Relaxed structures: TlBiSeTe

Biaxial strain was applied to TlBiSeTe in the (0001) plane. Positive strain is tensile. Indices refer to the conventional cell of the ordered crystal (R3m). The atoms and the rest of the lattice relaxed, so that the only stress is the imposed one.

TlBiSeTe (R3m), -1% biaxial strain in the (0001) plane, relaxed in PBEsol (VASP):
{"group": "R3m", "cell": {"a": 4.325, "c": 22.954}, "sites": [["Bi", "3a", 0, 0, 0.9948], ["Se", "3a", 0, 0, 0.2568], ["Te", "3a", 0, 0, 0.7407], ["Tl", "3a", 0, 0, 0.5077]]}

TlBiSeTe (R3m), -2% biaxial strain in the (0001) plane, relaxed in PBEsol (VASP):
{"group": "R3m", "cell": {"a": 4.281, "c": 23.229}, "sites": [["Bi", "3a", 0, 0, 0.9948], ["Se", "3a", 0, 0, 0.2568], ["Te", "3a", 0, 0, 0.7407], ["Tl", "3a", 0, 0, 0.5077]]}

TlBiSeTe (R3m), -3% biaxial strain in the (0001) plane, relaxed in PBEsol (VASP):
{"group": "R3m", "cell": {"a": 4.237, "c": 23.503}, "sites": [["Bi", "3a", 0, 0, 0.0051], ["Se", "3a", 0, 0, 0.7433], ["Te", "3a", 0, 0, 0.2593], ["Tl", "3a", 0, 0, 0.4923]]}

TlBiSeTe (R3m), -3% biaxial strain in the (0001) plane, other dimensions held, relaxed in PBEsol (VASP):
{"group": "R3m", "cell": {"a": 4.237, "c": 22.68}, "sites": [["Bi", "3a", 0, 0, 0.0052], ["Se", "3a", 0, 0, 0.7444], ["Te", "3a", 0, 0, 0.2572], ["Tl", "3a", 0, 0, 0.4932]]}
